Trigonal Ta4CuAl3 from first principles

This crystal was modelled from Ti4CuAl3 (P3m1; itself made from Ti by substitution) by replacing Ti by Ta.

The geometry is from r2SCAN (our DFT code, 500 eV cutoff) under symmetry constraints. Single-point runs followed with the hybrid HISS+SOC (our DFT code). Values from the hybrid HSE06 (our DFT code) follow a separate relaxation.

Computing times, on virtual CPUs of a shared AMD EPYC server
Method | k-points | One run
r2SCAN (our DFT code) | 16×16×2 | 74 s on 1 CPU
r2SCAN (VASP) | 16×16×2 | not given
r2SCAN+SOC (our DFT code) | 16×16×2 | 2.3 min on 1 CPU
HISS+SOC (our DFT code) | 13×13×2 | 2.4 min on 16 CPUs
HSE06 (our DFT code) | 13×13×2 | 50 s on 6 CPUs
One run is the wall time to compute the 8-atom cell from scratch, at fixed geometry with those k-points, plus any analysis of its bands, orbitals and charges, which differs between methods.

A machine-learned potential finds that this structure, once disturbed, distorts and gains at least 97 meV per atom. HSE06 tends to make a metal's bands too wide and its moments too large, so a GGA is often nearer to measurement. HISS+SOC tends to make a metal's bands too wide and its moments too large, so a GGA is often nearer to measurement. HISS is a doubly range-separated hybrid on PBE, with exact exchange only at middle range. The density of states is a broadened average over interpolated bands, and can be 20% or more from the value at the Fermi level itself.

The crystal is trigonal (P3m1). Its primitive cell in JSON:
{"lattice_angstrom": [[2.883, 0.0, 0.0], [-1.4415, 2.4967, 0.0], [0.0, 0.0, 18.4893]], "species": ["Al", "Al", "Al", "Ta", "Ta", "Ta", "Ta", "Cu"], "fractional": [[0.3333, 0.6667, 0.0548], [0.3333, 0.6667, 0.3031], [0.6667, 0.3333, 0.9328], [0.6667, 0.3333, 0.1788], [0.6667, 0.3333, 0.4292], [0.3333, 0.6667, 0.5679], [0.6667, 0.3333, 0.7067], [0.3333, 0.6667, 0.8267]]}

Formation energy (eV/atom): r2SCAN gives 0.031, HSE06 gives 0.015
Volume per atom (Å³): r2SCAN gives 16.64, HSE06 gives 16.81
Density of states at E_F (states/eV per atom): r2SCAN gives 0.69, HSE06 gives 0.59, HISS+SOC gives 0.59

It has no band gap in r2SCAN, and the states at the Fermi level are mainly Ta d. It has none in HISS+SOC or HSE06 either.

At 0 K, the machine-learned potential SevenNet-l3i5 finds no imaginary vibration in a supercell of 32 atoms. In r2SCAN it is unstable against its elements.